Computed properties of In2GaAsBi2 (Cm)

In2GaAsBi2 was derived from In2GaAsSb2 (Cm; itself made from InSb by substitution) by replacing Sb by Bi.

Method
We optimised the atoms and lattice with plane-wave r2SCAN in VASP, keeping the symmetry. For comparison we relaxed it with PBEsol (VASP) and the machine-learned potential PET-OMat-S.

Computing times, on virtual CPUs of a shared Intel Xeon server
Method | k-points | One run
r2SCAN (VASP) | 8×8×4 | not given
r2SCAN (GPAW) | 8×8×4 | 1.7 min on 8 CPUs
PBEsol (VASP) | 8×8×4 | not given
SCAN (VASP) | 8×8×4 | not given
TASK (VASP) | 8×8×4 | not given
HSE06 (VASP) | 8×8×4 | not given
PET-OMat-S | n/a | under 1 s on 1 CPU
One run is the wall time to compute the 6-atom cell from scratch, at fixed geometry with those k-points, plus any analysis of its bands, orbitals and charges, which differs between methods. HSE06 (VASP) takes its exact exchange from every second k-point along each axis.

The density of states is a broadened average over interpolated bands, and can be 20% or more from the value at the Fermi level itself.

Structure
{"space_group": "Cm (No. 8)", "abc_angstrom": [6.599, 5.75, 8.629], "angles": [90, 103.77, 90], "sites": [["Ga", "2a", 0.442, 0, 0.9396], ["As", "2a", 0.3181, 0, 0.3192], ["In", "2a", 0.7248, 0, 0.2609], ["In", "2a", 0.0996, 0, 0.5588], ["Bi", "2a", 0.0329, 0, 0.9987], ["Bi", "2a", 0.6327, 0, 0.6729]]}

Properties
Property | r2SCAN | PBEsol | PET-OMat-S
Formation energy (eV/atom) | 0.036 | 0.031 | 0.050
Volume per atom (Å³) | 26.50 | 25.62 | 27.27
Bulk modulus (GPa) | n/a | 53 | n/a
Density of states at E_F (states/eV per atom) | 0.37 | 0.40 | n/a
Shear modulus (GPa) | n/a | 18 | n/a
Debye temperature from elasticity (K) | n/a | 166 | n/a
Highest phonon at Γ (cm⁻¹) | n/a | 151 | 137

It has no band gap in r2SCAN. It has none in HSE06 either.

Stability
At 0 K, PBEsol finds a vibration that is very soft or unstable. In r2SCAN it is unstable against its elements.